Monoclinic Ag4SnSiS6 from first principles

Ag4SnSiS6 was modelled from Cu2SiS3 (Imm2) by replacing 50% of the Si by Sn in an ordered pattern, then replacing Cu by Ag.

Method
Structure relaxed by r2SCAN in our DFT code. Also run on that structure: the hybrid HSE06 (our DFT code). Relaxed separately: PBEsol (our DFT code).

Computing times, on virtual CPUs of a shared AMD EPYC server
Method | k-points | One run
r2SCAN (our DFT code) | 6×6×5 | 2.9 min on 1 CPU
r2SCAN (GPAW) | 6×6×5 | not given
PBEsol (our DFT code) | 6×6×5 | 2.1 min on 1 CPU
HSE06 (our DFT code) | 6×6×5 | 1.9 min on 8 CPUs
One run is the wall time to compute the 12-atom cell from scratch, at fixed geometry with those k-points, plus any analysis of its bands, orbitals and charges, which differs between methods.

The formation energy's elemental references include the S8 molecule. The density of states is a broadened average over interpolated bands, and can be 20% or more from the value at the Fermi level itself.

Structure
data_Ag4SnSiS6
_symmetry_space_group_name_H-M 'Cm'
_symmetry_Int_Tables_number 8
_cell_length_a 7.118
_cell_length_b 11.88
_cell_length_c 7.147
_cell_angle_alpha 90
_cell_angle_beta 115.39
_cell_angle_gamma 90
loop_
_atom_site_label
_atom_site_fract_x
_atom_site_fract_y
_atom_site_fract_z
Sn1 0.9784 0 0.0218
Si1 0.4882 0 0.5155
S1 0.8345 0 0.627
S2 0.3732 0 0.1719
S3 0.3799 0.3292 0.1202
S4 0.3926 0.1479 0.6079
Ag1 0.0009 0.165 0.5111
Ag2 0.4895 0.1534 0.9927

Properties
Method | Band gap (eV) | Formation energy (eV/atom) | Volume per atom (Å³) | Density of states within 0.4 eV of E_F (states/eV per atom)
r2SCAN | 0.31 | −0.386 | 22.75 | n/a
HSE06 | 0.93 | n/a | n/a | n/a
PBEsol | 0.00 | −0.298 | 22.01 | 0.13

In r2SCAN the gap is indirect; the valence edge is mainly S p and Ag d. r2SCAN+SOC in our DFT code has no result, as its electronic state failed the program's own checks.

Stability
At 0 K, the machine-learned potential PET-OMat-S finds no imaginary vibration in a supercell of 48 atoms.